Relaxed structures: BiAsSe2Te

In a sheet of BiAsSe2Te, every Bi atom was replaced by Sc, Ga or In. Each began in the structure of BiAsSe2Te, and the atoms and the in-plane lattice relaxed within its symmetry.

A sheet of ScAsSe2Te, relaxed in PBE (VASP):
5
Lattice="3.9557 0 0 -1.9779 3.4258 0 0 0 19.7654" pbc="T T F"
Se 1.978 1.142 6.728
Sc 0 2.284 8.01
Te 0 0 10.036
As 1.978 1.142 11.974
Se 0 2.284 13.316

A sheet of GaAsSe2Te, unstable to distortion according to a learned potential, relaxed in PBE (VASP):
5
Lattice="3.8896 0 0 -1.9448 3.3685 0 0 0 19.6353" pbc="T T F"
Se 1.945 1.123 6.737
Ga 0 2.246 7.957
Te 0 0 9.925
As 1.945 1.123 11.85
Se 0 2.246 13.256
